Relaxed structures: La3Pt2CuIn3

Shear strain was applied to La3Pt2CuIn3 between [0001] and [1-100]. The strain is the decrease of the right angle between them, in hundredths of a radian. Indices refer to the conventional cell of the ordered crystal (P-62m). Only the atoms relaxed in the strained cells.

La3Pt2CuIn3 (P-62m), relaxed in PBEsol (our DFT code):
{"group": "P-62m", "cell": {"a": 7.631, "c": 4.096}, "sites": [["Cu", "1a", 0, 0, 0], ["In", "3g", 0, 0.2406, 0.5], ["La", "3f", 0, 0.5821, 0], ["Pt", "2d", "1/3", "2/3", 0.5]]}

La3Pt2CuIn3 (P-62m), relaxed in GAM (VASP):
{"group": "P-62m", "cell": {"a": 7.902, "c": 4.184}, "sites": [["Cu", "1a", 0, 0, 0], ["In", "3g", 0, 0.2413, 0.5], ["La", "3f", 0, 0.5872, 0], ["Pt", "2d", "1/3", "2/3", 0.5]]}

La3Pt2CuIn3 (P-62m), relaxed in r2SCAN+D3(BJ)-ATM (our DFT code):
{"group": "P-62m", "cell": {"a": 7.702, "c": 4.116}, "sites": [["Cu", "1a", 0, 0, 0], ["In", "3g", 0, 0.2383, 0.5], ["La", "3f", 0, 0.581, 0], ["Pt", "2d", "1/3", "2/3", 0.5]]}

La3Pt2CuIn3 (P-62m), relaxed in HSE06 (our DFT code):
{"group": "P-62m", "cell": {"a": 7.738, "c": 4.137}, "sites": [["Cu", "1a", 0, 0, 0], ["In", "3g", 0, 0.2405, 0.5], ["La", "3f", 0, 0.5806, 0], ["Pt", "2d", "1/3", "2/3", 0.5]]}

La3Pt2CuIn3 (P-62m), +1.5% shear strain between [0001] and [1-100], relaxed in r2SCAN (our DFT code):
{"group": "C2", "cell": {"a": 13.404, "b": 7.739, "c": 4.128, "beta": 90.86}, "sites": [["Cu", "2a", 0, 0.0001, 0], ["In", "2b", 0, 0.2384, 0.5], ["In", "4c", 0.1192, 0.8808, 0.4997], ["La", "2a", 0, 0.5809, 0], ["La", "4c", 0.2096, 0.2095, 0.001], ["Pt", "4c", 0.1667, 0.5, 0.5]]}

La3Pt2CuIn3 (P-62m), +1.5% shear strain between [0001] and [1-100], relaxed in PBEsol (our DFT code):
{"group": "C2", "cell": {"a": 13.218, "b": 7.631, "c": 4.096, "beta": 90.86}, "sites": [["Cu", "2a", 0, 0.0001, 0], ["In", "2b", 0, 0.2406, 0.5], ["In", "4c", 0.1203, 0.8797, 0.4997], ["La", "2a", 0, 0.5821, 0], ["La", "4c", 0.209, 0.2089, 0.0008], ["Pt", "4c", 0.1667, 0.5, 0.5]]}

La3Pt2CuIn3 (P-62m), +1.5% shear strain between [0001] and [1-100], relaxed in GAM (VASP):
{"group": "C2", "cell": {"a": 13.688, "b": 7.903, "c": 4.183, "beta": 90.86}, "sites": [["Cu", "2a", 0, 0.0001, 0], ["In", "2b", 0, 0.2414, 0.5], ["In", "4c", 0.1206, 0.8793, 0.5009], ["La", "2a", 0, 0.5873, 0], ["La", "4c", 0.2063, 0.2063, 0.0007], ["Pt", "4c", 0.1667, 0.5, 0.5]]}

La3Pt2CuIn3 (P-62m), +1.5% shear strain between [0001] and [1-100], relaxed in r2SCAN+D3(BJ)-ATM (our DFT code):
{"group": "C2", "cell": {"a": 13.341, "b": 7.702, "c": 4.116, "beta": 90.86}, "sites": [["Cu", "2a", 0, 0.0001, 0], ["In", "2b", 0, 0.2384, 0.5], ["In", "4c", 0.1192, 0.8808, 0.4997], ["La", "2a", 0, 0.581, 0], ["La", "4c", 0.2095, 0.2095, 0.0011], ["Pt", "4c", 0.1667, 0.5, 0.5]]}

La3Pt2CuIn3 (P-62m), +1.5% shear strain between [0001] and [1-100], relaxed in HSE06 (our DFT code):
{"group": "C2", "cell": {"a": 13.403, "b": 7.738, "c": 4.137, "beta": 90.86}, "sites": [["Cu", "2a", 0, 0.0001, 0], ["In", "2b", 0, 0.2406, 0.5], ["In", "4c", 0.1203, 0.8797, 0.4997], ["La", "2a", 0, 0.5806, 0], ["La", "4c", 0.2097, 0.2096, 0.001], ["Pt", "4c", 0.1667, 0.5, 0.5]]}

La3Pt2CuIn3 (P-62m), +3% shear strain between [0001] and [1-100], relaxed in r2SCAN (our DFT code):
{"group": "C2", "cell": {"a": 13.405, "b": 7.739, "c": 4.129, "beta": 91.72}, "sites": [["Cu", "2a", 0, 0.0005, 0], ["In", "2b", 0, 0.2386, 0.5], ["In", "4c", 0.1192, 0.8808, 0.4994], ["La", "2a", 0, 0.5809, 0], ["La", "4c", 0.2096, 0.2093, 0.0021], ["Pt", "4c", 0.1667, 0.4999, 0.5]]}

La3Pt2CuIn3 (P-62m), +3% shear strain between [0001] and [1-100], relaxed in PBEsol (our DFT code):
{"group": "C2", "cell": {"a": 13.219, "b": 7.631, "c": 4.097, "beta": 91.72}, "sites": [["Cu", "2a", 0, 0.0005, 0], ["In", "2b", 0, 0.2408, 0.5], ["In", "4c", 0.1203, 0.8797, 0.4994], ["La", "2a", 0, 0.5821, 0], ["La", "4c", 0.2089, 0.2087, 0.0017], ["Pt", "4c", 0.1667, 0.4999, 0.5]]}

La3Pt2CuIn3 (P-62m), +3% shear strain between [0001] and [1-100], relaxed in GAM (VASP):
{"group": "C2", "cell": {"a": 13.689, "b": 7.903, "c": 4.184, "beta": 91.72}, "sites": [["Cu", "2a", 0, 0.0003, 0], ["In", "2b", 0, 0.2415, 0.5], ["In", "4c", 0.1206, 0.8794, 0.5017], ["La", "2a", 0, 0.5873, 0], ["La", "4c", 0.2063, 0.2062, 0.0014], ["Pt", "4c", 0.1667, 0.4999, 0.5]]}

La3Pt2CuIn3 (P-62m), +3% shear strain between [0001] and [1-100], relaxed in r2SCAN+D3(BJ)-ATM (our DFT code):
{"group": "C2", "cell": {"a": 13.342, "b": 7.702, "c": 4.116, "beta": 91.72}, "sites": [["Cu", "2a", 0, 0.0005, 0], ["In", "2b", 0, 0.2386, 0.5], ["In", "4c", 0.1192, 0.8809, 0.4994], ["La", "2a", 0, 0.581, 0], ["La", "4c", 0.2095, 0.2093, 0.0022], ["Pt", "4c", 0.1667, 0.4999, 0.5]]}

La3Pt2CuIn3 (P-62m), +3% shear strain between [0001] and [1-100], relaxed in HSE06 (our DFT code):
{"group": "C2", "cell": {"a": 13.404, "b": 7.738, "c": 4.137, "beta": 91.72}, "sites": [["Cu", "2a", 0, 0.0004, 0], ["In", "2b", 0, 0.2407, 0.5], ["In", "4c", 0.1203, 0.8798, 0.4994], ["La", "2a", 0, 0.5807, 0], ["La", "4c", 0.2097, 0.2094, 0.002], ["Pt", "4c", 0.1667, 0.4999, 0.5]]}

La3Pt2CuIn3 (P-62m), +4.5% shear strain between [0001] and [1-100], relaxed in r2SCAN (our DFT code):
{"group": "C2", "cell": {"a": 13.407, "b": 7.739, "c": 4.129, "beta": 92.58}, "sites": [["Cu", "2a", 0, 0.001, 0], ["In", "2b", 0, 0.2389, 0.5], ["In", "4c", 0.1192, 0.8808, 0.4991], ["La", "2a", 0, 0.581, 0], ["La", "4c", 0.2095, 0.209, 0.0031], ["Pt", "4c", 0.1668, 0.4997, 0.5]]}

La3Pt2CuIn3 (P-62m), +4.5% shear strain between [0001] and [1-100], relaxed in PBEsol (our DFT code):
{"group": "C2", "cell": {"a": 13.221, "b": 7.631, "c": 4.097, "beta": 92.58}, "sites": [["Cu", "2a", 0, 0.001, 0], ["In", "2b", 0, 0.2411, 0.5], ["In", "4c", 0.1203, 0.8797, 0.4991], ["La", "2a", 0, 0.5822, 0], ["La", "4c", 0.2089, 0.2084, 0.0025], ["Pt", "4c", 0.1668, 0.4997, 0.5]]}

La3Pt2CuIn3 (P-62m), +4.5% shear strain between [0001] and [1-100], relaxed in r2SCAN+D3(BJ)-ATM (our DFT code):
{"group": "C2", "cell": {"a": 13.344, "b": 7.702, "c": 4.117, "beta": 92.58}, "sites": [["Cu", "2a", 0, 0.0011, 0], ["In", "2b", 0, 0.2389, 0.5], ["In", "4c", 0.1192, 0.8809, 0.4991], ["La", "2a", 0, 0.5812, 0], ["La", "4c", 0.2095, 0.2089, 0.0033], ["Pt", "4c", 0.1668, 0.4997, 0.5]]}

La3Pt2CuIn3 (P-62m), +4.5% shear strain between [0001] and [1-100], relaxed in HSE06 (our DFT code):
{"group": "C2", "cell": {"a": 13.406, "b": 7.738, "c": 4.138, "beta": 92.58}, "sites": [["Cu", "2a", 0, 0.0009, 0], ["In", "2b", 0, 0.241, 0.5], ["In", "4c", 0.1203, 0.8798, 0.4991], ["La", "2a", 0, 0.5808, 0], ["La", "4c", 0.2097, 0.2091, 0.003], ["Pt", "4c", 0.1668, 0.4997, 0.5]]}
